Relaxed structures: ScAlO3

In ScAlO3, a fraction x of the Al atoms was replaced by In. Every composition used one cell of 20 atoms with 4 of these sites, and the atoms and the lattice relaxed.

ScAlO3 (Pnma), relaxed in N12 (VASP):
{"group": "Pnma", "cell": {"a": 5.176, "b": 7.167, "c": 4.886}, "sites": [["Al", "4a", 0, 0, 0], ["O", "4c", 0.0445, 0.75, 0.1209], ["O", "8d", 0.1949, 0.5619, 0.6917], ["Sc", "4c", 0.0682, 0.25, 0.4779]]}

Sc4Al3InO12 (P-1), relaxed in PBEsol (our DFT code):
{"group": "P-1", "cell": {"a": 4.976, "b": 5.297, "c": 7.538, "alpha": 91.13, "beta": 90.65, "gamma": 90.07}, "sites": [["Al", "1b", 0, 0, 0.5], ["Al", "1e", 0.5, 0.5, 0], ["Al", "1h", 0.5, 0.5, 0.5], ["In", "1a", 0, 0, 0], ["O", "2i", 0.1339, 0.9391, 0.2697], ["O", "2i", 0.1961, 0.6961, 0.5637], ["O", "2i", 0.2046, 0.6741, 0.9195], ["O", "2i", 0.309, 0.1974, 0.5598], ["O", "2i", 0.3378, 0.2027, 0.9154], ["O", "2i", 0.3591, 0.4412, 0.2538], ["Sc", "2i", 0.0307, 0.4341, 0.7361], ["Sc", "2i", 0.4787, 0.9299, 0.736]]}

Sc4Al3InO12 (P-1), relaxed in r2SCAN (our DFT code):
{"group": "P-1", "cell": {"a": 4.989, "b": 5.304, "c": 7.536, "alpha": 91.18, "beta": 90.62, "gamma": 90.05}, "sites": [["Al", "1b", 0, 0, 0.5], ["Al", "1e", 0.5, 0.5, 0], ["Al", "1h", 0.5, 0.5, 0.5], ["In", "1a", 0, 0, 0], ["O", "2i", 0.1316, 0.9406, 0.2698], ["O", "2i", 0.197, 0.6967, 0.5634], ["O", "2i", 0.2044, 0.6735, 0.9216], ["O", "2i", 0.3081, 0.1981, 0.5595], ["O", "2i", 0.3379, 0.2026, 0.9177], ["O", "2i", 0.361, 0.4423, 0.2542], ["Sc", "2i", 0.0299, 0.4349, 0.7366], ["Sc", "2i", 0.4797, 0.9307, 0.7364]]}

Sc2AlInO6 (P21/c), relaxed in PBEsol (our DFT code):
{"group": "P2_1/c", "cell": {"a": 5.066, "b": 5.378, "c": 9.166, "beta": 122.66}, "sites": [["Al", "2d", 0.5, 0, 0.5], ["In", "2a", 0, 0, 0], ["O", "4e", 0.1168, 0.0742, 0.2679], ["O", "4e", 0.2779, 0.677, 0.0729], ["O", "4e", 0.4156, 0.2065, 0.0842], ["Sc", "4e", 0.2756, 0.0637, 0.7484]]}

Sc2AlInO6 (P21/c), relaxed in N12 (VASP):
{"group": "P2_1/c", "cell": {"a": 5.045, "b": 5.343, "c": 9.126, "beta": 122.66}, "sites": [["Al", "2d", 0.5, 0, 0.5], ["In", "2a", 0, 0, 0], ["O", "4e", 0.1188, 0.0746, 0.2683], ["O", "4e", 0.2768, 0.6762, 0.0714], ["O", "4e", 0.4159, 0.2072, 0.0841], ["Sc", "4e", 0.2734, 0.0603, 0.7477]]}

Sc2AlInO6 (P21/c), relaxed in r2SCAN+D3(BJ) (our DFT code):
{"group": "P2_1/c", "cell": {"a": 5.066, "b": 5.382, "c": 9.136, "beta": 122.95}, "sites": [["Al", "2d", 0.5, 0, 0.5], ["In", "2a", 0, 0, 0], ["O", "4e", 0.1193, 0.0724, 0.2677], ["O", "4e", 0.2745, 0.6759, 0.0706], ["O", "4e", 0.415, 0.2059, 0.0827], ["Sc", "4e", 0.2736, 0.0636, 0.7478]]}

Sc4AlIn3O12 (P-1), unstable to distortion according to a learned potential, relaxed in PBEsol (our DFT code):
{"group": "P-1", "cell": {"a": 5.133, "b": 5.444, "c": 8.022, "alpha": 88.67, "beta": 89.81, "gamma": 89.51}, "sites": [["Al", "1h", 0.5, 0.5, 0.5], ["In", "1a", 0, 0, 0], ["In", "1b", 0, 0, 0.5], ["In", "1e", 0.5, 0.5, 0], ["O", "2i", 0.1591, 0.0873, 0.251], ["O", "2i", 0.1851, 0.3125, 0.8951], ["O", "2i", 0.2045, 0.3253, 0.5643], ["O", "2i", 0.3204, 0.8151, 0.9008], ["O", "2i", 0.3356, 0.7954, 0.5706], ["O", "2i", 0.3433, 0.5831, 0.2695], ["Sc", "2i", 0.0248, 0.5577, 0.7299], ["Sc", "2i", 0.4763, 0.0645, 0.7319]]}

Sc4AlIn3O12 (P-1), unstable to distortion according to a learned potential, relaxed in r2SCAN (our DFT code):
{"group": "P-1", "cell": {"a": 5.152, "b": 5.458, "c": 8.017, "alpha": 88.52, "beta": 89.81, "gamma": 89.51}, "sites": [["Al", "1h", 0.5, 0.5, 0.5], ["In", "1a", 0, 0, 0], ["In", "1b", 0, 0, 0.5], ["In", "1e", 0.5, 0.5, 0], ["O", "2i", 0.1563, 0.0861, 0.2511], ["O", "2i", 0.1827, 0.3151, 0.8976], ["O", "2i", 0.2055, 0.3242, 0.5638], ["O", "2i", 0.3236, 0.818, 0.9047], ["O", "2i", 0.334, 0.794, 0.5709], ["O", "2i", 0.3456, 0.5823, 0.2696], ["Sc", "2i", 0.0234, 0.556, 0.7295], ["Sc", "2i", 0.4776, 0.0628, 0.7328]]}

ScInO3 (Pnma), unstable to distortion according to a learned potential, relaxed in PBEsol (our DFT code):
{"group": "Pnma", "cell": {"a": 5.516, "b": 8.241, "c": 5.231}, "sites": [["In", "4a", 0, 0, 0], ["O", "4c", 0.0978, 0.75, 0.1673], ["O", "8d", 0.1859, 0.5898, 0.6819], ["Sc", "4c", 0.0551, 0.25, 0.4764]]}

ScInO3 (Pnma), unstable to distortion according to a learned potential, relaxed in r2SCAN (our DFT code):
{"group": "Pnma", "cell": {"a": 5.539, "b": 8.196, "c": 5.263}, "sites": [["In", "4a", 0, 0, 0], ["O", "4c", 0.0965, 0.75, 0.1641], ["O", "8d", 0.1839, 0.5871, 0.6796], ["Sc", "4c", 0.0527, 0.25, 0.4792]]}

ScInO3 (Pnma), unstable to distortion according to a learned potential, relaxed in N12 (VASP):
{"group": "Pnma", "cell": {"a": 5.507, "b": 8.139, "c": 5.257}, "sites": [["In", "4a", 0, 0, 0], ["O", "4c", 0.0999, 0.75, 0.1623], ["O", "8d", 0.1799, 0.5854, 0.6754], ["Sc", "4c", 0.0473, 0.25, 0.4851]]}

ScInO3 (Pnma), unstable to distortion according to a learned potential, relaxed in r2SCAN+D3(BJ) (our DFT code):
{"group": "Pnma", "cell": {"a": 5.532, "b": 8.141, "c": 5.253}, "sites": [["In", "4a", 0, 0, 0], ["O", "4c", 0.0958, 0.75, 0.164], ["O", "8d", 0.1832, 0.5866, 0.6788], ["Sc", "4c", 0.0539, 0.25, 0.4793]]}
